KAu3O2 (P-3m1)

KAu3O2 was derived from CsAg3O2 (P-3m1; itself made from CsCu3O2 by substitution) by replacing Cs by Rb, then replacing Ag by Au, then replacing Rb by K.

How was it computed?
Structure relaxed by PBE in the program VASP. Also run on that structure: the hybrid HSE06@PBE (GPAW). Relaxed separately: the machine-learned potential MACE-MPA-0.

Computing times, on virtual CPUs of a shared server
Method | k-points | One run
PBE (VASP) | 5×5×5 | not given
MS2 (GPAW) | 5×5×5 | 4.5 min on 2 CPUs
HSE06@PBE (GPAW) | 3×3×3 | 1.9 min on 2 CPUs
MACE-MPA-0 | n/a | under 1 s on 1 CPU
One run is the wall time to compute the 6-atom cell from scratch, at fixed geometry with those k-points, plus any analysis of its bands, orbitals and charges, which differs between methods.

A machine-learned potential finds that this structure, once disturbed, distorts and gains at least 15 meV per atom. The HSE06@PBE k-mesh misses a band edge, which was reached by a step of 0.14 eV along the PBE bands. In PBE, the conduction edge lies off the points of symmetry and was only roughly located, which at times puts the electron mass 10% or more off.

Where are the atoms?
data_KAu3O2
_symmetry_space_group_name_H-M 'P-3m1'
_symmetry_Int_Tables_number 164
_cell_length_a 6.123
_cell_length_b 6.123
_cell_length_c 4.667
_cell_angle_alpha 90
_cell_angle_beta 90
_cell_angle_gamma 120
loop_
_atom_site_label
_atom_site_fract_x
_atom_site_fract_y
_atom_site_fract_z
O1 0.6667 0.3333 0.2187
Au1 0 0.5 0
K1 0 0 0.5

What is known of its stability?
At 0 K, PBE finds almost no stiffness against one strain, though PBE in the program Quantum ESPRESSO finds no imaginary vibration at the zone centre.

What does the calculation predict?
Band gap (eV): PBE gives 1.74, HSE06@PBE gives 2.63
Formation energy (eV/atom): PBE gives −0.391, MACE-MPA-0 gives −0.426
Volume per atom (Å³): PBE gives 25.26, MACE-MPA-0 gives 25.89
Harmonic-mean electron mass (m_e): PBE gives 1.199
Harmonic-mean hole mass (m_e): PBE gives 0.62

In PBE the gap is indirect; the valence edge is mainly Au d and Au s. Local-orbital LDA in the program SIESTA has no result, as it relaxes the parent to another structure.